Relaxed structures: K2YBiS4

In K2YBiS4, a fraction x of the S atoms was replaced by Se. Every composition used one cell of 8 atoms with 4 of these sites, and the atoms and the lattice relaxed.

K2YBiS4 (P2/m), relaxed in LDA (GPAW):
{"group": "P2/m", "cell": {"a": 6.972, "b": 3.994, "c": 7.478, "beta": 107.81}, "sites": [["Bi", "1g", 0.5, 0, 0.5], ["K", "1a", 0, 0, 0], ["K", "1e", 0.5, 0.5, 0], ["S", "2m", 0.2284, 0, 0.7079], ["S", "2n", 0.2537, 0.5, 0.2868], ["Y", "1f", 0, 0.5, 0.5]]}

K2YBiS4 (P2/m), relaxed in mBEEF (VASP):
{"group": "P2/m", "cell": {"a": 7.129, "b": 4.096, "c": 7.739, "beta": 107.72}, "sites": [["Bi", "1g", 0.5, 0, 0.5], ["K", "1a", 0, 0, 0], ["K", "1e", 0.5, 0.5, 0], ["S", "2m", 0.2283, 0, 0.7029], ["S", "2n", 0.2575, 0.5, 0.2933], ["Y", "1f", 0, 0.5, 0.5]]}

K2YBiSeS3 (Pm), relaxed in HSE06 (VASP):
{"group": "Pm", "cell": {"a": 7.161, "b": 4.114, "c": 7.803, "beta": 107.71}, "sites": [["Bi", "1a", 0.4993, 0, 0.4982], ["K", "1a", 0.9951, 0, 0.0008], ["K", "1b", 0.5074, 0.5, 0.0087], ["S", "1a", 0.7746, 0, 0.2959], ["S", "1b", 0.2553, 0.5, 0.294], ["S", "1b", 0.7405, 0.5, 0.6991], ["Se", "1a", 0.2343, 0, 0.7117], ["Y", "1b", 0.9935, 0.5, 0.4916]]}

K2YBiSe2S2 (P2/m), relaxed in r2SCAN (our DFT code):
{"group": "P2/m", "cell": {"a": 7.256, "b": 4.153, "c": 7.876, "beta": 107.53}, "sites": [["Bi", "1g", 0.5, 0, 0.5], ["K", "1a", 0, 0, 0], ["K", "1e", 0.5, 0.5, 0], ["S", "2m", 0.2255, 0, 0.6965], ["Se", "2n", 0.2555, 0.5, 0.2821], ["Y", "1f", 0, 0.5, 0.5]]}

K2YBiSe2S2 (P2/m), relaxed in PBEsol (our DFT code):
{"group": "P2/m", "cell": {"a": 7.185, "b": 4.109, "c": 7.804, "beta": 107.47}, "sites": [["Bi", "1g", 0.5, 0, 0.5], ["K", "1a", 0, 0, 0], ["K", "1e", 0.5, 0.5, 0], ["S", "2m", 0.2249, 0, 0.6966], ["Se", "2n", 0.2545, 0.5, 0.2811], ["Y", "1f", 0, 0.5, 0.5]]}

K2YBiSe2S2 (P2/m), relaxed in LDA (GPAW):
{"group": "P2/m", "cell": {"a": 7.108, "b": 4.062, "c": 7.654, "beta": 107.6}, "sites": [["Bi", "1g", 0.5, 0, 0.5], ["K", "1a", 0, 0, 0], ["K", "1e", 0.5, 0.5, 0], ["S", "2m", 0.2256, 0, 0.7001], ["Se", "2n", 0.253, 0.5, 0.2781], ["Y", "1f", 0, 0.5, 0.5]]}

K2YBiSe2S2 (P2/m), relaxed in mBEEF (VASP):
{"group": "P2/m", "cell": {"a": 7.276, "b": 4.167, "c": 7.918, "beta": 107.54}, "sites": [["Bi", "1g", 0.5, 0, 0.5], ["K", "1a", 0, 0, 0], ["K", "1e", 0.5, 0.5, 0], ["S", "2m", 0.2255, 0, 0.695], ["Se", "2n", 0.2571, 0.5, 0.2845], ["Y", "1f", 0, 0.5, 0.5]]}

K2YBiSe2S2 (P2/m), relaxed in HSE06 (VASP):
{"group": "P2/m", "cell": {"a": 7.239, "b": 4.144, "c": 7.903, "beta": 107.42}, "sites": [["Bi", "1g", 0.5, 0, 0.5], ["K", "1a", 0, 0, 0], ["K", "1e", 0.5, 0.5, 0], ["S", "2m", 0.2251, 0, 0.6941], ["Se", "2n", 0.2566, 0.5, 0.284], ["Y", "1f", 0, 0.5, 0.5]]}

K2YBiSe3S (Pm), relaxed in PBEsol (our DFT code):
{"group": "Pm", "cell": {"a": 7.251, "b": 4.148, "c": 7.865, "beta": 107.54}, "sites": [["Bi", "1a", 0.4991, 0, 0.4988], ["K", "1a", 0.9953, 0, 0.0012], ["K", "1b", 0.5079, 0.5, 0.0075], ["S", "1a", 0.7771, 0, 0.301], ["Se", "1a", 0.2306, 0, 0.7064], ["Se", "1b", 0.2535, 0.5, 0.2815], ["Se", "1b", 0.744, 0.5, 0.7127], ["Y", "1b", 0.9925, 0.5, 0.4909]]}

K2YBiSe3S (Pm), relaxed in HSE06 (VASP):
{"group": "Pm", "cell": {"a": 7.308, "b": 4.184, "c": 7.966, "beta": 107.51}, "sites": [["Bi", "1a", 0.4985, 0, 0.4994], ["K", "1a", 0.9959, 0, 0.0011], ["K", "1b", 0.5077, 0.5, 0.0076], ["S", "1a", 0.7774, 0, 0.3032], ["Se", "1a", 0.2312, 0, 0.7036], ["Se", "1b", 0.2554, 0.5, 0.2848], ["Se", "1b", 0.7417, 0.5, 0.7097], ["Y", "1b", 0.9921, 0.5, 0.4906]]}

K2YBiSe4 (P2/m), relaxed in PBEsol (our DFT code):
{"group": "P2/m", "cell": {"a": 7.31, "b": 4.193, "c": 7.936, "beta": 107.65}, "sites": [["Bi", "1g", 0.5, 0, 0.5], ["K", "1a", 0, 0, 0], ["K", "1e", 0.5, 0.5, 0], ["Se", "2m", 0.2294, 0, 0.7079], ["Se", "2n", 0.2552, 0.5, 0.2879], ["Y", "1f", 0, 0.5, 0.5]]}

K2YBiSe4 (P2/m), relaxed in mBEEF (VASP):
{"group": "P2/m", "cell": {"a": 7.404, "b": 4.258, "c": 8.051, "beta": 107.71}, "sites": [["Bi", "1g", 0.5, 0, 0.5], ["K", "1a", 0, 0, 0], ["K", "1e", 0.5, 0.5, 0], ["Se", "2m", 0.2299, 0, 0.7057], ["Se", "2n", 0.2576, 0.5, 0.2912], ["Y", "1f", 0, 0.5, 0.5]]}

K2YBiSe4 (P2/m), relaxed in HSE06 (VASP):
{"group": "P2/m", "cell": {"a": 7.366, "b": 4.23, "c": 8.039, "beta": 107.6}, "sites": [["Bi", "1g", 0.5, 0, 0.5], ["K", "1a", 0, 0, 0], ["K", "1e", 0.5, 0.5, 0], ["Se", "2m", 0.2296, 0, 0.7054], ["Se", "2n", 0.2573, 0.5, 0.2911], ["Y", "1f", 0, 0.5, 0.5]]}
